Relaxed structures: W4MoC5

The amount of O in W4MoC5 was varied, by putting it in place of one C atom (site 1 of 3) in cells of 70, 40 and 10 atoms. In each cell the atoms and the lattice relaxed.

W4MoC5 (P-6m2), relaxed in PBEsol (our DFT code):
{"group": "P-6m2", "cell": {"a": 2.897, "c": 14.112}, "sites": [["C", "1e", "2/3", "1/3", 0], ["C", "2i", "2/3", "1/3", 0.2003], ["C", "2i", "2/3", "1/3", 0.4004], ["Mo", "1b", 0, 0, 0.5], ["W", "2g", 0, 0, 0.1002], ["W", "2g", 0, 0, 0.3006]]}

W4MoC5 (P-6m2), relaxed in LDA (Quantum ESPRESSO):
{"group": "P-6m2", "cell": {"a": 2.882, "c": 14.034}, "sites": [["C", "1e", "2/3", "1/3", 0], ["C", "2i", "2/3", "1/3", 0.2002], ["C", "2i", "2/3", "1/3", 0.4002], ["Mo", "1b", 0, 0, 0.5], ["W", "2g", 0, 0, 0.1001], ["W", "2g", 0, 0, 0.3004]]}

W4MoC5 (P-6m2), relaxed in rSCAN (GPAW):
{"group": "P-6m2", "cell": {"a": 2.908, "c": 14.141}, "sites": [["C", "1e", "2/3", "1/3", 0], ["C", "2i", "2/3", "1/3", 0.2002], ["C", "2i", "2/3", "1/3", 0.4002], ["Mo", "1b", 0, 0, 0.5], ["W", "2g", 0, 0, 0.1002], ["W", "2g", 0, 0, 0.3005]]}

W4MoC5 (P-6m2), relaxed in HSE06 (our DFT code):
{"group": "P-6m2", "cell": {"a": 2.897, "c": 14.108}, "sites": [["C", "1e", "2/3", "1/3", 0], ["C", "2i", "2/3", "1/3", 0.2004], ["C", "2i", "2/3", "1/3", 0.4007], ["Mo", "1b", 0, 0, 0.5], ["W", "2g", 0, 0, 0.1002], ["W", "2g", 0, 0, 0.3006]]}

W4MoC5 (P-6m2), relaxed in optB88-vdW (SIESTA):
{"group": "P-6m2", "cell": {"a": 2.93, "c": 14.251}, "sites": [["C", "1e", "2/3", "1/3", 0], ["C", "2i", "2/3", "1/3", 0.2003], ["C", "2i", "2/3", "1/3", 0.4002], ["Mo", "1b", 0, 0, 0.5], ["W", "2g", 0, 0, 0.1002], ["W", "2g", 0, 0, 0.3005]]}

O substituting for C (site 1 of 3) in W4MoC5 (P-6m2), 2.86% O, relaxed in r2SCAN (our DFT code):
{"group": "P3", "cell": {"a": 7.703, "c": 14.168}, "sites": [["C", "1a", 0, 0, 0.0013], ["C", "1a", 0, 0, 0.3986], ["C", "1a", 0, 0, 0.5997], ["C", "1a", 0, 0, 0.8], ["C", "3d", 0.1417, 0.4291, 0.3996], ["C", "3d", 0.1417, 0.429, 0.0004], ["C", "3d", 0.1418, 0.4273, 0.2001], ["C", "3d", 0.1428, 0.4288, 0.5998], ["C", "3d", 0.1428, 0.4288, 0.8], ["C", "3d", 0.4272, 0.284, 0.2001], ["C", "3d", 0.4285, 0.2857, 0.5998], ["C", "3d", 0.4285, 0.2857, 0.7999], ["C", "3d", 0.4289, 0.2849, 0.0004], ["C", "3d", 0.4289, 0.2849, 0.3996], ["Mo", "1c", "2/3", "1/3", 0.5002], ["Mo", "3d", 0.0952, 0.6196, 0.5003], ["Mo", "3d", 0.2383, 0.0476, 0.5002], ["O", "1a", 0, 0, 0.2001], ["W", "1c", "2/3", "1/3", 0.1001], ["W", "1c", "2/3", "1/3", 0.3005], ["W", "1c", "2/3", "1/3", 0.6996], ["W", "1c", "2/3", "1/3", 0.8997], ["W", "3d", 0.0952, 0.6198, 0.1001], ["W", "3d", 0.0952, 0.6198, 0.3005], ["W", "3d", 0.0953, 0.6196, 0.8996], ["W", "3d", 0.0953, 0.6192, 0.6996], ["W", "3d", 0.2381, 0.0476, 0.6996], ["W", "3d", 0.2383, 0.0476, 0.8997], ["W", "3d", 0.2413, 0.0482, 0.0984], ["W", "3d", 0.2414, 0.0482, 0.3022]]}

O substituting for C (site 1 of 3) in W4MoC5 (P-6m2), 2.86% O, relaxed in PBEsol (our DFT code):
{"group": "P3", "cell": {"a": 7.664, "c": 14.12}, "sites": [["C", "1c", "2/3", "1/3", 0.2001], ["C", "1c", "2/3", "1/3", 0.4006], ["C", "1c", "2/3", "1/3", 0.6008], ["C", "1c", "2/3", "1/3", 0.999], ["C", "3d", 0.0941, 0.4751, 0.7997], ["C", "3d", 0.0954, 0.4761, 0.2002], ["C", "3d", 0.0954, 0.4761, 0.4005], ["C", "3d", 0.0957, 0.4751, 0.9997], ["C", "3d", 0.0957, 0.475, 0.6], ["C", "3d", 0.2378, 0.1894, 0.6], ["C", "3d", 0.2378, 0.1895, 0.9997], ["C", "3d", 0.2382, 0.1906, 0.2002], ["C", "3d", 0.2382, 0.1906, 0.4004], ["C", "3d", 0.2392, 0.19, 0.7997], ["Mo", "1a", 0, 0, 0.4998], ["Mo", "3d", 0.1423, 0.7137, 0.4998], ["Mo", "3d", 0.4284, 0.1427, 0.4998], ["O", "1c", "2/3", "1/3", 0.7998], ["W", "1a", 0, 0, 0.1004], ["W", "1a", 0, 0, 0.3005], ["W", "1a", 0, 0, 0.6994], ["W", "1a", 0, 0, 0.8998], ["W", "3d", 0.142, 0.7135, 0.6994], ["W", "3d", 0.1421, 0.7136, 0.8998], ["W", "3d", 0.1424, 0.7138, 0.1004], ["W", "3d", 0.1428, 0.7142, 0.3005], ["W", "3d", 0.4256, 0.1404, 0.6979], ["W", "3d", 0.4257, 0.1405, 0.9013], ["W", "3d", 0.4284, 0.1427, 0.1004], ["W", "3d", 0.4285, 0.1428, 0.3005]]}

O substituting for C (site 1 of 3) in W4MoC5 (P-6m2), 2.86% O, relaxed in HSE06 (our DFT code):
{"group": "P3", "cell": {"a": 7.663, "c": 14.11}, "sites": [["C", "1a", 0, 0, 0.0012], ["C", "1a", 0, 0, 0.3992], ["C", "1a", 0, 0, 0.5992], ["C", "1a", 0, 0, 0.7999], ["C", "3d", 0.1428, 0.4285, 0.7998], ["C", "3d", 0.1428, 0.4285, 0.5993], ["C", "3d", 0.1433, 0.4274, 0.2002], ["C", "3d", 0.1439, 0.4288, 0.0005], ["C", "3d", 0.1439, 0.4289, 0.4001], ["C", "3d", 0.4274, 0.2856, 0.2002], ["C", "3d", 0.4288, 0.286, 0.7999], ["C", "3d", 0.4288, 0.286, 0.5993], ["C", "3d", 0.429, 0.2873, 0.0005], ["C", "3d", 0.429, 0.2874, 0.4001], ["Mo", "1b", "1/3", "2/3", 0.5002], ["Mo", "3d", 0.0476, 0.8093, 0.5002], ["Mo", "3d", 0.4756, 0.0952, 0.5002], ["O", "1a", 0, 0, 0.2002], ["W", "1b", "1/3", "2/3", 0.1002], ["W", "1b", "1/3", "2/3", 0.3006], ["W", "1b", "1/3", "2/3", 0.6994], ["W", "1b", "1/3", "2/3", 0.8996], ["W", "3d", 0.0476, 0.8095, 0.6994], ["W", "3d", 0.0476, 0.8093, 0.8996], ["W", "3d", 0.0481, 0.8071, 0.0986], ["W", "3d", 0.0482, 0.807, 0.3023], ["W", "3d", 0.4755, 0.0952, 0.3006], ["W", "3d", 0.4755, 0.0952, 0.1002], ["W", "3d", 0.4757, 0.0953, 0.8996], ["W", "3d", 0.4762, 0.0953, 0.6994]]}

O substituting for C (site 1 of 3) in W4MoC5 (P-6m2), 5% O, relaxed in r2SCAN (our DFT code):
{"group": "P3m1", "cell": {"a": 5.824, "c": 14.168}, "sites": [["C", "1a", 0, 0, 0.1999], ["C", "1a", 0, 0, 0.4002], ["C", "1a", 0, 0, 0.6017], ["C", "1a", 0, 0, 0.9985], ["C", "3d", 0.0013, 0.5007, 0.7999], ["C", "3d", 0.0021, 0.5011, 0.9993], ["C", "3d", 0.0022, 0.5011, 0.6007], ["C", "3d", 0.5001, 0.0002, 0.1999], ["C", "3d", 0.5001, 0.0002, 0.4003], ["Mo", "1c", "2/3", "1/3", 0.4994], ["Mo", "3d", 0.1666, 0.3332, 0.4996], ["O", "1a", 0, 0, 0.8], ["W", "1c", "2/3", "1/3", 0.1006], ["W", "1c", "2/3", "1/3", 0.3004], ["W", "1c", "2/3", "1/3", 0.6997], ["W", "1c", "2/3", "1/3", 0.8997], ["W", "3d", 0.1666, 0.3332, 0.1004], ["W", "3d", 0.1666, 0.3333, 0.3004], ["W", "3d", 0.1688, 0.3377, 0.9015], ["W", "3d", 0.1689, 0.3377, 0.6978]]}

O substituting for C (site 1 of 3) in W4MoC5 (P-6m2), 5% O, relaxed in PBEsol (our DFT code):
{"group": "P3m1", "cell": {"a": 5.795, "c": 14.118}, "sites": [["C", "1a", 0, 0, 0.2001], ["C", "1a", 0, 0, 0.4005], ["C", "1a", 0, 0, 0.6011], ["C", "1a", 0, 0, 0.9988], ["C", "3d", 0.0014, 0.5007, 0.7998], ["C", "3d", 0.002, 0.501, 0.9994], ["C", "3d", 0.0021, 0.501, 0.6003], ["C", "3d", 0.5001, 0.0002, 0.2], ["C", "3d", 0.5001, 0.0002, 0.4006], ["Mo", "1c", "2/3", "1/3", 0.4996], ["Mo", "3d", 0.1666, 0.3332, 0.4997], ["O", "1a", 0, 0, 0.7998], ["W", "1c", "2/3", "1/3", 0.1005], ["W", "1c", "2/3", "1/3", 0.3005], ["W", "1c", "2/3", "1/3", 0.6995], ["W", "1c", "2/3", "1/3", 0.8997], ["W", "3d", 0.1666, 0.3332, 0.1004], ["W", "3d", 0.1666, 0.3333, 0.3005], ["W", "3d", 0.1686, 0.3372, 0.9013], ["W", "3d", 0.1686, 0.3372, 0.6979]]}

O substituting for C (site 1 of 3) in W4MoC5 (P-6m2), 5% O, relaxed in HSE06 (our DFT code):
{"group": "P3m1", "cell": {"a": 5.794, "c": 14.105}, "sites": [["C", "1a", 0, 0, 0.2001], ["C", "1a", 0, 0, 0.4007], ["C", "1a", 0, 0, 0.6011], ["C", "1a", 0, 0, 0.9986], ["C", "3d", 0.0014, 0.5007, 0.7998], ["C", "3d", 0.0022, 0.5011, 0.9992], ["C", "3d", 0.0022, 0.5011, 0.6003], ["C", "3d", 0.5001, 0.0002, 0.2], ["C", "3d", 0.5001, 0.0002, 0.4008], ["Mo", "1c", "2/3", "1/3", 0.4995], ["Mo", "3d", 0.1666, 0.3333, 0.4997], ["O", "1a", 0, 0, 0.7998], ["W", "1c", "2/3", "1/3", 0.1006], ["W", "1c", "2/3", "1/3", 0.3006], ["W", "1c", "2/3", "1/3", 0.6995], ["W", "1c", "2/3", "1/3", 0.8997], ["W", "3d", 0.1666, 0.3332, 0.1005], ["W", "3d", 0.1666, 0.3333, 0.3006], ["W", "3d", 0.1687, 0.3374, 0.9014], ["W", "3d", 0.1687, 0.3374, 0.6977]]}

O substituting for C (site 1 of 3) in W4MoC5 (P-6m2), 20% O, relaxed in r2SCAN (our DFT code):
10
Lattice="2.887 0 0 -1.4435 2.5002 0 0 0 15.6413" pbc="T T T"
C 1.443 0.833 0.503
W 0 0 1.947
C 1.443 0.833 3.361
W 0 0 4.793
C 1.443 0.833 6.206
Mo 0 0 7.627
C 1.443 0.833 9.057
W 0 0 10.442
O 1.443 0.833 11.671
W 0 0 14.781

O substituting for C (site 1 of 3) in W4MoC5 (P-6m2), 20% O, relaxed in PBEsol (our DFT code):
10
Lattice="2.8738 0 0 -1.4369 2.4888 0 0 0 15.4787" pbc="T T T"
C 1.437 0.83 0.46
W 0 0 1.901
C 1.437 0.83 3.312
W 0 0 4.74
C 1.437 0.83 6.15
Mo 0 0 7.562
C 1.437 0.83 8.981
W 0 0 10.367
O 1.437 0.83 11.599
W 0 0 14.582

O substituting for C (site 1 of 3) in W4MoC5 (P-6m2), 20% O, relaxed in LDA (Quantum ESPRESSO):
10
Lattice="2.8579 0 0 -1.4289 2.475 0 0 0 15.1877" pbc="T T T"
C 1.429 0.825 0.385
W 0 0 1.817
C 1.429 0.825 3.222
W 0 0 4.639
C 1.429 0.825 6.042
Mo 0 0 7.447
C 1.429 0.825 8.865
W 0 0 10.239
O 1.429 0.825 11.464
W 0 0 14.224

O substituting for C (site 1 of 3) in W4MoC5 (P-6m2), 20% O, relaxed in rSCAN (GPAW):
10
Lattice="2.8837 0 0 -1.4418 2.4973 0 0 0 15.5714" pbc="T T T"
C 1.442 0.832 0.484
W 0 0 1.927
C 1.442 0.832 3.34
W 0 0 4.77
C 1.442 0.832 6.181
Mo 0 0 7.598
C 1.442 0.832 9.027
W 0 0 10.409
O 1.442 0.832 11.638
W 0 0 14.696

O substituting for C (site 1 of 3) in W4MoC5 (P-6m2), 20% O, relaxed in HSE06 (our DFT code):
10
Lattice="2.8721 0 0 -1.4361 2.4873 0 0 0 16.2198" pbc="T T T"
C 1.436 0.829 0.727
W 0 0 2.167
C 1.436 0.829 3.574
W 0 0 5.004
C 1.436 0.829 6.413
Mo 0 0 7.824
C 1.436 0.829 9.233
W 0 0 10.625
O 1.436 0.829 11.834
W 0 0 15.589

O substituting for C (site 1 of 3) in W4MoC5 (P-6m2), 20% O, relaxed in optB88-vdW (SIESTA):
10
Lattice="2.9068 0 0 -1.4534 2.5174 0 0 0 15.355" pbc="T T T"
C 1.453 0.839 0.365
W 0 0 1.82
C 1.453 0.839 3.248
W 0 0 4.686
C 1.453 0.839 6.112
Mo 0 0 7.536
C 1.453 0.839 8.981
W 0 0 10.366
O 1.453 0.839 11.633
W 0 0 14.35
